Relaxed structures: Sr2CrO4

In Sr2CrO4, one Cr atom in 5 was replaced by Al or Fe. All runs used one cell of 35 atoms, in which the atoms and the lattice relaxed.

Al substituting for Cr in Sr2CrO4 (I4/mmm), 1 in 5, spin-polarized, relaxed in PBEsol:
{"group": "I4/m", "cell": {"a": 8.385, "c": 12.495}, "sites": [["Al", "2a", 0, 0, 0], ["Cr", "8h", 0.1009, 0.6998, 0.5], ["O", "4c", 0, 0.5, 0], ["O", "4e", 0, 0, 0.1556], ["O", "8h", 0.101, 0.1986, 0.5], ["O", "8h", 0.1018, 0.2028, 0], ["O", "16i", 0.0988, 0.6999, 0.3435], ["Sr", "4e", 0, 0, 0.3531], ["Sr", "16i", 0.099, 0.702, 0.1452]]}

Fe substituting for Cr in Sr2CrO4 (I4/mmm), 1 in 5, spin-polarized, relaxed in PBEsol:
{"group": "I4/m", "cell": {"a": 8.451, "c": 12.401}, "sites": [["Cr", "8h", 0.0979, 0.7006, 0.5], ["Fe", "2a", 0, 0, 0], ["O", "4c", 0, 0.5, 0], ["O", "4e", 0, 0, 0.1504], ["O", "8h", 0.1016, 0.197, 0.5], ["O", "8h", 0.1031, 0.2056, 0], ["O", "16i", 0.0974, 0.7011, 0.342], ["Sr", "4e", 0, 0, 0.3545], ["Sr", "16i", 0.1005, 0.6993, 0.1438]]}
